Relaxed structures: ZnSiO3

In ZnSiO3, one Zn atom in 8 was replaced by Fe, Ni or Se. All runs used one cell of 40 atoms, in which the atoms and the lattice relaxed.

Fe substituting for Zn in ZnSiO3 (R-3), 1 in 8, spin-polarized, relaxed in r2SCAN:
{"group": "R3", "cell": {"a": 9.496, "c": 13.815}, "sites": [["Fe", "3a", 0, 0, 0.8619], ["O", "9b", 0.0041, 0.3141, 0.0726], ["O", "9b", 0.0046, 0.8132, 0.0725], ["O", "9b", 0.0189, 0.8571, 0.7373], ["O", "9b", 0.0241, 0.1714, 0.5941], ["O", "9b", 0.0246, 0.6712, 0.5951], ["O", "9b", 0.147, 0.476, 0.5964], ["O", "9b", 0.1622, 0.0197, 0.2619], ["O", "9b", 0.1711, 0.147, 0.4052], ["Si", "3a", 0, 0, 0.3397], ["Si", "3a", 0, 0, 0.6581], ["Si", "9b", 0.1665, 0.3333, 0.9942], ["Si", "9b", 0.1666, 0.3338, 0.6731], ["Zn", "3a", 0, 0, 0.1316], ["Zn", "9b", 0.0006, 0.5007, 0.1323], ["Zn", "9b", 0.001, 0.5009, 0.8682]]}

Fe substituting for Zn in ZnSiO3 (R-3), 1 in 8, spin-polarized, relaxed in PBEsol:
{"group": "R3", "cell": {"a": 9.515, "c": 13.801}, "sites": [["Fe", "3a", 0, 0, 0.8623], ["O", "9b", 0.0044, 0.3143, 0.0728], ["O", "9b", 0.0047, 0.8131, 0.0731], ["O", "9b", 0.019, 0.8574, 0.7377], ["O", "9b", 0.0241, 0.1718, 0.5937], ["O", "9b", 0.0247, 0.6715, 0.5948], ["O", "9b", 0.148, 0.477, 0.5962], ["O", "9b", 0.1621, 0.0197, 0.2614], ["O", "9b", 0.1713, 0.1473, 0.4055], ["Si", "3a", 0, 0, 0.3396], ["Si", "3a", 0, 0, 0.6582], ["Si", "9b", 0, 0.5, 0.661], ["Si", "9b", 0.1666, 0.3339, 0.673], ["Zn", "3a", 0, 0, 0.1309], ["Zn", "9b", 0, 0.5005, 0.1319], ["Zn", "9b", 0.0011, 0.5009, 0.8688]]}

Fe substituting for Zn in ZnSiO3 (R-3), 1 in 8, spin-polarized, relaxed in r2SCAN+rVV10:
{"group": "R3", "cell": {"a": 9.481, "c": 13.757}, "sites": [["Fe", "3a", 0, 0, 0.8617], ["O", "9b", 0.0041, 0.3141, 0.0728], ["O", "9b", 0.0046, 0.8133, 0.0728], ["O", "9b", 0.0189, 0.857, 0.7376], ["O", "9b", 0.024, 0.1715, 0.5939], ["O", "9b", 0.0246, 0.6712, 0.5948], ["O", "9b", 0.1471, 0.476, 0.5961], ["O", "9b", 0.1621, 0.0196, 0.2616], ["O", "9b", 0.1712, 0.147, 0.4055], ["Si", "3a", 0, 0, 0.3399], ["Si", "3a", 0, 0, 0.6579], ["Si", "9b", 0.1665, 0.3334, 0.994], ["Si", "9b", 0.1666, 0.3338, 0.6733], ["Zn", "3a", 0, 0, 0.132], ["Zn", "9b", 0.0005, 0.5007, 0.1327], ["Zn", "9b", 0.001, 0.5009, 0.8679]]}

Ni substituting for Zn in ZnSiO3 (R-3), 1 in 8, spin-polarized, relaxed in r2SCAN:
{"group": "R3", "cell": {"a": 9.485, "c": 13.749}, "sites": [["Ni", "3a", 0, 0, 0.8576], ["O", "9b", 0.0042, 0.3138, 0.0719], ["O", "9b", 0.0047, 0.8131, 0.0731], ["O", "9b", 0.0192, 0.8578, 0.7392], ["O", "9b", 0.0238, 0.6716, 0.5954], ["O", "9b", 0.0244, 0.1717, 0.5948], ["O", "9b", 0.1505, 0.4791, 0.5955], ["O", "9b", 0.1627, 0.0201, 0.2613], ["O", "9b", 0.1712, 0.147, 0.4054], ["Si", "3a", 0, 0, 0.3399], ["Si", "3a", 0, 0, 0.6591], ["Si", "9b", 0.001, 0.5005, 0.6601], ["Si", "9b", 0.1674, 0.3348, 0.6733], ["Zn", "3a", 0, 0, 0.1313], ["Zn", "9b", 0.0006, 0.5001, 0.1329], ["Zn", "9b", 0.0007, 0.5005, 0.8678]]}

Ni substituting for Zn in ZnSiO3 (R-3), 1 in 8, spin-polarized, relaxed in PBEsol:
{"group": "R3", "cell": {"a": 9.505, "c": 13.731}, "sites": [["Ni", "3a", 0, 0, 0.8573], ["O", "9b", 0.0045, 0.3139, 0.0721], ["O", "9b", 0.0049, 0.8131, 0.0736], ["O", "9b", 0.0191, 0.858, 0.7397], ["O", "9b", 0.0238, 0.672, 0.5951], ["O", "9b", 0.0246, 0.172, 0.5944], ["O", "9b", 0.1512, 0.4797, 0.5951], ["O", "9b", 0.1626, 0.0201, 0.2609], ["O", "9b", 0.1714, 0.1473, 0.4058], ["Si", "3a", 0, 0, 0.3398], ["Si", "3a", 0, 0, 0.6593], ["Si", "9b", 0.001, 0.5007, 0.6602], ["Si", "9b", 0.1674, 0.335, 0.6732], ["Zn", "3a", 0, 0, 0.1307], ["Zn", "9b", 0, 0.4997, 0.1326], ["Zn", "9b", 0.0006, 0.5004, 0.8683]]}

Ni substituting for Zn in ZnSiO3 (R-3), 1 in 8, spin-polarized, relaxed in r2SCAN+rVV10:
{"group": "R3", "cell": {"a": 9.47, "c": 13.692}, "sites": [["Ni", "3a", 0, 0, 0.8575], ["O", "9b", 0.0043, 0.3138, 0.0721], ["O", "9b", 0.0048, 0.8131, 0.0733], ["O", "9b", 0.0191, 0.8578, 0.7395], ["O", "9b", 0.0238, 0.6717, 0.5951], ["O", "9b", 0.0244, 0.1718, 0.5945], ["O", "9b", 0.1506, 0.4791, 0.5953], ["O", "9b", 0.1627, 0.0201, 0.261], ["O", "9b", 0.1712, 0.1471, 0.4057], ["Si", "3a", 0, 0, 0.34], ["Si", "3a", 0, 0, 0.6589], ["Si", "9b", 0.001, 0.5005, 0.6599], ["Si", "9b", 0.1674, 0.8326, 0.6735], ["Zn", "3a", 0, 0, 0.1317], ["Zn", "9b", 0.0005, 0.5001, 0.1333], ["Zn", "9b", 0.0006, 0.5005, 0.8675]]}

Se substituting for Zn in ZnSiO3 (R-3), 1 in 8, relaxed in r2SCAN:
{"group": "R3", "cell": {"a": 9.567, "c": 13.96}, "sites": [["O", "9b", 0.0045, 0.3125, 0.0713], ["O", "9b", 0.0045, 0.81, 0.0705], ["O", "9b", 0.0166, 0.8527, 0.7324], ["O", "9b", 0.0228, 0.1693, 0.5941], ["O", "9b", 0.0272, 0.669, 0.5932], ["O", "9b", 0.1295, 0.4585, 0.5905], ["O", "9b", 0.1602, 0.0181, 0.2629], ["O", "9b", 0.1695, 0.1476, 0.4045], ["Se", "3a", 0, 0, 0.9122], ["Si", "3a", 0, 0, 0.3387], ["Si", "3a", 0, 0, 0.6622], ["Si", "9b", 0.0066, 0.5043, 0.339], ["Si", "9b", 0.1697, 0.8294, 0.996], ["Zn", "3a", 0, 0, 0.1229], ["Zn", "9b", 0.1657, 0.8319, 0.204], ["Zn", "9b", 0.1686, 0.3387, 0.4631]]}

Se substituting for Zn in ZnSiO3 (R-3), 1 in 8, relaxed in PBEsol:
{"group": "R3", "cell": {"a": 9.587, "c": 13.931}, "sites": [["O", "9b", 0.0047, 0.8099, 0.071], ["O", "9b", 0.0048, 0.3125, 0.0718], ["O", "9b", 0.0166, 0.8528, 0.7333], ["O", "9b", 0.0226, 0.1694, 0.594], ["O", "9b", 0.0273, 0.6693, 0.5928], ["O", "9b", 0.1296, 0.4583, 0.5899], ["O", "9b", 0.1602, 0.0181, 0.2623], ["O", "9b", 0.1695, 0.1477, 0.4049], ["Se", "3a", 0, 0, 0.912], ["Si", "3a", 0, 0, 0.3384], ["Si", "3a", 0, 0, 0.6626], ["Si", "9b", 0.0064, 0.5042, 0.339], ["Si", "9b", 0.1696, 0.8295, 0.996], ["Zn", "3a", 0, 0, 0.1214], ["Zn", "9b", 0.1657, 0.832, 0.2044], ["Zn", "9b", 0.1683, 0.3381, 0.4625]]}

Se substituting for Zn in ZnSiO3 (R-3), 1 in 8, relaxed in r2SCAN+rVV10:
{"group": "R3", "cell": {"a": 9.551, "c": 13.882}, "sites": [["O", "9b", 0.0045, 0.8101, 0.0709], ["O", "9b", 0.0047, 0.3125, 0.0716], ["O", "9b", 0.0165, 0.8526, 0.7329], ["O", "9b", 0.0228, 0.1694, 0.5938], ["O", "9b", 0.0273, 0.6691, 0.5928], ["O", "9b", 0.1293, 0.4585, 0.59], ["O", "9b", 0.1601, 0.018, 0.2623], ["O", "9b", 0.1695, 0.1476, 0.4048], ["Se", "3a", 0, 0, 0.9118], ["Si", "3a", 0, 0, 0.3389], ["Si", "3a", 0, 0, 0.6622], ["Si", "9b", 0.0064, 0.5042, 0.3393], ["Si", "9b", 0.1696, 0.8294, 0.9956], ["Zn", "3a", 0, 0, 0.1244], ["Zn", "9b", 0.1658, 0.8317, 0.2033], ["Zn", "9b", 0.1685, 0.3384, 0.4635]]}
